Relaxed structures: Sc4COCl4

Sheets with different numbers of (001) layers were taken from layered Sc4COCl4, stacked as in the bulk. Indices refer to the conventional cell of the ordered crystal (P2/m). On the hexagonal axes of the simpler crystal in which C and O aren't told apart, (001) is of the type {0001}. Each sheet stands free in vacuum, and its atoms and in-plane lattice relaxed.

Sc4COCl4 (P2/m), relaxed in LDA (CP2K):
{"group": "P2/m", "cell": {"a": 5.739, "b": 3.314, "c": 8.593, "beta": 90.04}, "sites": [["C", "1h", 0.5, 0.5, 0.5], ["Cl", "2m", 0.3286, 0, 0.8298], ["Cl", "2n", 0.1633, 0.5, 0.1709], ["O", "1c", 0, 0, 0.5], ["Sc", "2m", 0.3396, 0, 0.3596], ["Sc", "2n", 0.1727, 0.5, 0.6371]]}

A sheet of Sc4COCl4 (P2/m), 1 layer, relaxed in PBE+D3(BJ) (VASP):
10
Lattice="3.371 0 0 0 5.8457 0 0 0 18.7641" pbc="T T F"
Cl 1.685 0.951 6.512
Cl 0 3.924 6.493
Sc 0 1.995 8.16
Sc 1.685 4.822 8.185
C 1.685 2.92 9.382
O 0 5.843 9.382
Sc 1.685 1.018 10.579
Sc 0 3.845 10.605
Cl 0 1.916 12.271
Cl 1.685 4.889 12.252

A sheet of Sc4COCl4 (P2/m), 2 layers, relaxed in PBE+D3(BJ) (VASP):
20
Lattice="3.3695 0 0 0 5.8442 0 0 0 27.5541" pbc="T T F"
Cl 1.685 0.948 6.505
Cl 0 3.921 6.486
Sc 0 1.992 8.153
Sc 1.685 4.818 8.178
C 1.685 2.917 9.375
O 0 5.839 9.374
Sc 1.685 1.016 10.572
Sc 0 3.841 10.597
Cl 1.685 4.886 12.237
Cl 0 1.913 12.259
Cl 1.685 0.946 15.317
Cl 0 3.919 15.295
Sc 0 1.991 16.957
Sc 1.685 4.816 16.982
C 1.685 2.915 18.18
O 0 5.837 18.18
Sc 1.685 1.014 19.376
Sc 0 3.84 19.401
Cl 1.685 4.884 21.049
Cl 0 1.911 21.068
